LaAg3Sb2 (P-3m1)

The starting structure is a calculated one from the Open Quantum Materials Database.

Method
The geometry is from r2SCAN (our DFT code, 500 eV cutoff) under symmetry constraints. Values from PBEsol (our DFT code), the machine-learned potential PET-OMat-S and r2SCAN+D3(BJ) (our DFT code) follow a separate relaxation.

Computing times, on virtual CPUs of a shared AMD EPYC server
Method | k-points | One run
r2SCAN (our DFT code) | 6×6×3 | 22 s on 1 CPU
r2SCAN (VASP) | 6×6×3 | not given
PBEsol (our DFT code) | 6×6×3 | 16 s on 1 CPU
mBEEF (VASP) | 6×6×3 | not given
r2SCAN+D3(BJ) (our DFT code) | 6×6×3 | 14 s on 1 CPU
HISS (our DFT code) | 3×3×2 | 36 s on 1 CPU
HSE06 (our DFT code) | 3×3×2 | 33 s on 1 CPU
PET-OMat-S | n/a | under 1 s on 1 CPU
One run is the wall time to compute the 6-atom cell from scratch, at fixed geometry with those k-points, plus any analysis of its bands, orbitals and charges, which differs between methods. Semilocal runs correct the energies, forces and stresses of HISS (our DFT code) and HSE06 (our DFT code) for a coarse k-mesh, and a single run's time leaves them out.

Spin-orbit coupling is left out of the properties listed below, though the crystal holds Sb.

Structure
The crystal is trigonal (P-3m1). Its primitive cell in POSCAR format:
LaAg3Sb2
1.0
4.6849 0 0
-2.3425 4.0573 0
0 0 7.5509
Ag Sb La
3 2 1
Direct
0 0 0.5
0.3333 0.6667 0.3537
0.6667 0.3333 0.6463
0.3333 0.6667 0.7582
0.6667 0.3333 0.2418
0 0 0

Stability
At 0 K, PBEsol finds almost no stiffness against one strain.

Properties
Property | Method and value
Band gap (eV) | r2SCAN gives 0.18, PBEsol gives 0.00, r2SCAN+D3(BJ) gives 0.14
Formation energy (eV/atom) | r2SCAN gives −0.500, PBEsol gives −0.434, PET-OMat-S gives −0.421, r2SCAN+D3(BJ) gives −0.501
Volume per atom (Å³) | r2SCAN gives 23.92, PBEsol gives 22.73, PET-OMat-S gives 24.00, r2SCAN+D3(BJ) gives 23.36
Highest TO phonon at Γ (cm⁻¹) | PBEsol gives 152, PET-OMat-S gives 135